Relaxed structures: HfZrSi2O8

A uniaxial stress strained HfZrSi2O8 along [100]. Positive strain is tensile. The atoms and the rest of the lattice relaxed, so that the only stress is the imposed one.

HfZrSi2O8 (I-4m2), -2.4% uniaxial strain along [100], relaxed in PBE (VASP):
{"group": "Imm2", "cell": {"a": 6.489, "b": 6.657, "c": 6.066}, "sites": [["Hf", "2a", 0, 0, 0.0019], ["O", "4c", 0.1847, 0, 0.3194], ["O", "4c", 0.1865, 0.5, 0.4287], ["O", "4d", 0, 0.184, 0.6814], ["O", "4d", 0, 0.3141, 0.0706], ["Si", "2a", 0, 0, 0.5031], ["Si", "2b", 0, 0.5, 0.2469], ["Zr", "2b", 0, 0.5, 0.748]]}
